Computed properties of PbMnTe2 (C2/m)

PbMnTe2 was built from CaMnTe2 (R-3m; itself made from MnSe by substitution) by replacing Ca by Pb.

How was it computed?
Structure relaxed by PBE in the program VASP. Relaxed separately: the machine-learned potential MACE-MPA-0.

Computing times, on virtual CPUs of a shared server
Method | k-points | One run
PBE (VASP) | 8×5×5 | 3.4 min on 6 CPUs
MACE-MPA-0 | n/a | under 1 s on 1 CPU
One run is the wall time to compute the 8-atom cell from scratch, at fixed geometry with those k-points, plus any analysis of its bands, orbitals and charges, which differs between methods.

The relaxed crystal lies within 0.1 Å of the higher symmetry R-3m. In a test of crystals so near a higher symmetry, about one in twenty had stopped over 1 meV per atom short of its minimum. The formation energy's elemental references include antiferromagnetic fcc Mn. Bulk PbMnTe2 was computed with one antiparallel order, which can lower its symmetry. At its relaxed geometry under PBE, the parallel order ends about 40 meV per magnetic atom higher, and no other order was tried.

Where are the atoms?
Monoclinic, C2/m (No. 12), with a = 7.514 Å, b = 4.319 Å, c = 7.692 Å, β = 109.2°
Pb 2d (0, 1/2, 1/2)
Mn 2a (0, 0, 0)
Te 4i (0.736, 0, 0.210)

Mn has 6 Te at 2.92 to 2.94 Å.

What does the calculation predict?
Method | Formation energy (eV/atom) | Volume per atom (Å³) | Bulk modulus (GPa)
PBE | −0.223 | 29.48 | n/a
MACE-MPA-0 | −0.242 | 29.76 | 45

It has no band gap in PBE.

What is known of its stability?
At 0 K, MACE-MPA-0 finds no imaginary vibration in a supercell of 16 atoms.